Relaxed structures: MoS2

In a sheet of MoS2, every Mo atom was replaced by Nb, Ta or W. Each began in the structure of MoS2, and the atoms and the in-plane lattice relaxed within its symmetry.

A sheet of MoS2, relaxed in PBE (VASP):
6
Lattice="-3.1824 0.0181 0 -0.0326 -5.723 0 0 0 16.5447" pbc="T T F"
S -3.16 -1.797 6.541
S -1.585 -4.692 6.944
Mo -1.565 -1.147 8.196
Mo -3.169 -3.407 8.349
S -3.181 -5.586 9.601
S -1.574 -2.758 10.004

A sheet of MoS2, relaxed in LDA (GPAW):
6
Lattice="-3.1068 0.0177 0 -0.0319 -5.6109 0 0 0 16.5447" pbc="T T F"
S -3.085 -1.764 6.556
S -1.548 -4.606 6.949
Mo -1.528 -1.122 8.2
Mo -3.094 -3.344 8.345
S -3.106 -5.47 9.596
S -1.537 -2.702 9.989

A sheet of MoS2, relaxed in r2SCAN (VASP):
6
Lattice="-3.1904 0.0182 0 -0.0325 -5.7107 0 0 0 16.5447" pbc="T T F"
S -3.168 -1.776 6.552
S -1.589 -4.676 6.953
Mo -1.569 -1.153 8.201
Mo -3.177 -3.392 8.343
S -3.189 -5.58 9.592
S -1.578 -2.769 9.993

A sheet of NbS2, relaxed in PBE (VASP):
6
Lattice="-3.3753 0.0192 0 -0.0332 -5.8416 0 0 0 16.5111" pbc="T T F"
S -1.68 -4.76 6.715
S -3.351 -1.829 6.715
Nb -3.362 -3.78 8.256
Nb -1.658 -0.869 8.256
S -3.373 -5.73 9.796
S -1.669 -2.819 9.796

A sheet of WS2, relaxed in PBE (VASP):
6
Lattice="-3.2004 0.0182 0 -0.0326 -5.7261 0 0 0 16.4793" pbc="T T F"
S -3.178 -1.782 6.496
S -1.594 -4.69 6.912
W -1.574 -1.146 8.172
W -3.187 -3.411 8.307
S -3.199 -5.593 9.568
S -1.583 -2.775 9.983

A sheet of WS2, relaxed in LDA (GPAW):
6
Lattice="-3.1233 0.0178 0 -0.032 -5.6196 0 0 0 16.4793" pbc="T T F"
S -3.101 -1.749 6.512
S -1.556 -4.611 6.915
W -1.536 -1.123 8.177
W -3.11 -3.35 8.303
S -3.122 -5.481 9.565
S -1.545 -2.723 9.967

A sheet of WS2, relaxed in r2SCAN (VASP):
6
Lattice="-3.2064 0.0182 0 -0.0325 -5.7054 0 0 0 16.4793" pbc="T T F"
S -3.183 -1.76 6.508
S -1.597 -4.665 6.927
W -1.577 -1.153 8.173
W -3.193 -3.388 8.306
S -3.205 -5.581 9.553
S -1.586 -2.781 9.972

A sheet of NbS2, held on the lattice of MoS2, relaxed in PBE (VASP):
6
Lattice="-3.1795 0.0181 0 -0.0326 -5.7222 0 0 0 16.5447" pbc="T T F"
S -1.584 -4.688 6.675
S -3.157 -1.818 6.675
Nb -3.168 -3.703 8.272
Nb -1.562 -0.851 8.272
S -3.178 -5.589 9.87
S -1.572 -2.737 9.87
